Orthorhombic BeHgCuS3 from first principles

BeHgCuS3 was modelled from BeHgZnS3 (Imm2; itself made from ZnS by substitution) by replacing Zn by Cu.

We optimised the atoms and lattice with plane-wave r2SCAN in VASP, keeping the symmetry. We then ran the hybrid HSE06 (VASP) on the result. For comparison we relaxed it with PBEsol (VASP) and the machine-learned potential MACE-MPA-0.

Computing times, on virtual CPUs of a shared Intel Xeon server
Method | k-points | One run
r2SCAN (VASP) | 10×10×10 | 5.7 min on 4 CPUs
PBEsol (VASP) | 10×10×10 | 3.2 min on 1 CPU
rSCAN (VASP) | 10×10×10 | 5 min on 4 CPUs
MGGAC (VASP) | 10×10×10 | 4.3 min on 4 CPUs
HSE06 (VASP) | 10×10×10 | 62 min on 16 CPUs
MACE-MPA-0 | n/a | under 1 s on 1 CPU
One run is the wall time to compute the 6-atom cell from scratch, at fixed geometry with those k-points, plus any analysis of its bands, orbitals and charges, which differs between methods. HSE06 (VASP) takes its exact exchange from every second k-point along each axis.

The formation energy's elemental references include the S8 molecule. Optical values are for the mean permittivity over polarisations, from direct transitions, broadened by 0.1 eV or more, and lack excitons, local fields and phonons. They have a k-mesh of their own (16×16×16), which can leave them a few per cent off. Free electrons have Gaussian fillings of 0.2 eV here, and an assumed damping of 0.1 eV. In tests on transparent crystals, the index at 589 nm was typically 11% too high in PBEsol and 6% too high in r2SCAN. In tests on known metals, the reflectance of orange or red light was typically 5 points off, but up to 30 in coloured ones such as copper and gold. In tests on known crystals, the index and extinction at 193 nm were typically 0.1 off, and at times 0.6. HSE06 tends to make a metal's bands too wide and its moments too large, so a GGA is often nearer to measurement. The density of states is a broadened average over interpolated bands, and can be 20% or more from the value at the Fermi level itself.

Formation energy (eV/atom): r2SCAN gives −0.487, PBEsol gives −0.424, MACE-MPA-0 gives −0.385
Volume per atom (Å³): r2SCAN gives 18.69, PBEsol gives 18.25, MACE-MPA-0 gives 19.25
Reflectance at 589 nm (%): r2SCAN gives 15.5, PBEsol gives 19.9
Refractive index at 589 nm: r2SCAN gives 2.24, PBEsol gives 2.55
Extinction coefficient at 193 nm: r2SCAN gives 0.88, PBEsol gives 1.60
Bulk modulus (GPa): MACE-MPA-0 gives 66
Density of states at E_F (states/eV per atom): r2SCAN gives 0.37, HSE06 gives 0.22, PBEsol gives 0.37

It has no band gap in r2SCAN, and the states at the Fermi level are mainly S p and Cu d. It has none in HSE06 either.

At 0 K, MACE-MPA-0 finds no imaginary vibration in a supercell of 24 atoms.

The crystal is orthorhombic (Imm2). Its primitive cell in POSCAR format:
BeHgCuS3
1.0
0 -3.6072 0
-3.6469 0 0
1.8235 -1.8036 -8.5251
Be S Cu Hg
1 3 1 1
Direct
0.0083 0.9917 0.9835
0.7326 0.7674 0.5347
0.0752 0.4248 0.8495
0.4418 0.0582 0.1164
0.6549 0.3451 0.6903
0.3372 0.6628 0.3256